Relaxed structures: In4GaAs5

In In4GaAs5, one As atom in 15 (site 1 of 5) was replaced by N or Ge. All runs used one cell of 30 atoms, in which the atoms and the lattice relaxed.

In4GaAs5 (Cm), relaxed in r2SCAN (VASP):
{"group": "Cm", "cell": {"a": 7.382, "b": 4.264, "c": 17.562, "beta": 98.06}, "sites": [["As", "2a", 0.0962, 0.5, 0.7911], ["As", "2a", 0.2027, 0, 0.6085], ["As", "2a", 0.3019, 0.5, 0.4046], ["As", "2a", 0.4006, 0, 0.2004], ["As", "2a", 0.499, 0.5, 0.9962], ["Ga", "2a", 0.249, 0, 0.7497], ["In", "2a", 0.0496, 0, 0.1478], ["In", "2a", 0.148, 0.5, 0.9434], ["In", "2a", 0.352, 0.5, 0.5563], ["In", "2a", 0.451, 0, 0.352]]}

N substituting for As (site 1 of 5) in In4GaAs5 (Cm), 1 in 15, relaxed in r2SCAN (VASP):
30
Lattice="-0.0031 7.2843 0 6.3069 -3.6448 0 -2.1014 -1.2132 -17.194" pbc="T T T"
In 4.203 2.427 -15.051
In 2.106 -1.215 -14.686
In 0.001 2.431 -14.686
As 4.207 -2.504 -13.852
As 2.163 1.249 -13.852
As -0.065 4.895 -13.852
In 4.211 -2.478 -11.222
In 2.131 1.23 -11.221
In -0.04 4.885 -11.222
As 4.201 -0.034 -10.276
As 2.071 3.656 -10.276
As 0.024 0.014 -10.241
In 0.006 0.004 -7.597
In 4.204 -0.009 -7.647
In 2.094 3.645 -7.647
As 2.117 -1.224 -6.676
As -0.002 2.445 -6.676
As 4.187 2.417 -6.696
Ga 2.108 -1.217 -4.224
Ga 0 2.434 -4.224
Ga 4.2 2.425 -4.238
As 4.238 -2.451 -3.475
As 2.07 1.195 -3.475
As -0.003 4.896 -3.475
In 4.474 -2.588 -0.821
In 1.833 1.058 -0.82
In -0.004 5.168 -0.821
N 0 0 -0.079
As 4.203 -0.004 -0.097
As 2.098 3.642 -0.097

N substituting for As (site 1 of 5) in In4GaAs5 (Cm), 1 in 15, relaxed in PBEsol (VASP):
30
Lattice="-0.0036 7.2634 -0.0001 6.2884 -3.6348 -0.0001 -2.0946 -1.2093 -17.1413" pbc="T T T"
In 4.191 2.42 -15.012
In 2.1 -1.211 -14.642
In 0.001 2.425 -14.642
As 4.195 -2.5 -13.812
As 2.159 1.247 -13.812
As -0.067 4.883 -13.812
In 4.198 -2.477 -11.19
In 2.126 1.227 -11.189
In -0.046 4.874 -11.19
As 0.026 0.015 -10.205
As 4.188 -0.039 -10.248
As 2.06 3.646 -10.248
In 0.007 0.004 -7.57
In 4.193 -0.009 -7.628
In 2.089 3.636 -7.628
As 2.114 -1.221 -6.654
As -0.001 2.441 -6.654
As 4.173 2.409 -6.675
Ga 2.102 -1.214 -4.204
Ga 0 2.428 -4.204
Ga 4.186 2.417 -4.219
As 4.225 -2.444 -3.461
As 2.065 1.192 -3.461
As -0.004 4.881 -3.461
In 4.465 -2.582 -0.816
In 1.825 1.054 -0.815
In -0.003 5.158 -0.816
N 0 0 -0.082
As 4.192 -0.004 -0.101
As 2.092 3.632 -0.101

Ge substituting for As (site 1 of 5) in In4GaAs5 (Cm), 1 in 15, relaxed in r2SCAN (VASP):
30
Lattice="-0.0036 7.3846 -0.0009 6.3934 -3.6954 -0.0009 -2.1264 -1.2277 -17.4014" pbc="T T T"
In 4.263 2.461 -14.86
In 2.134 -1.23 -14.838
In 0.002 2.463 -14.838
As 4.264 -2.464 -13.905
As 2.134 1.232 -13.905
As -0.002 4.925 -13.905
In 4.263 -2.455 -11.274
In 2.128 1.229 -11.274
In 0.005 4.92 -11.274
As -0.003 -0.002 -10.36
As 4.262 0.004 -10.356
As 2.134 3.689 -10.356
In 0.001 0 -7.724
In 4.263 0 -7.717
In 2.131 3.692 -7.717
As 2.13 -1.23 -6.815
As -0.001 2.459 -6.815
As 4.263 2.461 -6.813
Ga 2.125 -1.227 -4.352
Ga 0 2.454 -4.352
Ga 4.271 2.466 -4.35
As 4.254 -2.456 -3.643
As 2.142 1.236 -3.644
As 0 4.912 -3.643
In 4.295 -2.48 -0.983
In 2.098 1.211 -0.985
In 0 4.96 -0.983
Ge -0.001 -0.001 -0.052
As 4.26 -0.001 -0.079
As 2.129 3.69 -0.079

Ge substituting for As (site 1 of 5) in In4GaAs5 (Cm), 1 in 15, relaxed in PBEsol (VASP):
30
Lattice="-0.0044 7.3682 -0.0014 6.3788 -3.6879 -0.0014 -2.1191 -1.2234 -17.3361" pbc="T T T"
In 2.132 -1.226 -14.786
In 0.005 2.459 -14.786
In 4.256 2.457 -14.807
As 4.258 -2.458 -13.859
As 2.132 1.231 -13.858
As 0 4.916 -13.859
In 4.255 -2.449 -11.234
In 2.124 1.226 -11.234
In 0.006 4.91 -11.234
As -0.002 -0.001 -10.325
As 4.254 0.004 -10.321
As 2.131 3.682 -10.321
In 0.001 0 -7.696
In 4.253 -0.001 -7.69
In 2.126 3.683 -7.69
As 2.125 -1.228 -6.791
As -0.001 2.454 -6.791
As 4.252 2.455 -6.789
Ga 2.12 -1.224 -4.328
Ga 0 2.448 -4.328
Ga 4.259 2.459 -4.326
As 4.244 -2.452 -3.625
As 2.136 1.233 -3.625
As -0.001 4.901 -3.625
In 4.285 -2.473 -0.973
In 2.094 1.209 -0.974
In 0.001 4.947 -0.973
Ge -0.002 -0.001 -0.058
As 4.251 -0.001 -0.084
As 2.125 3.682 -0.084
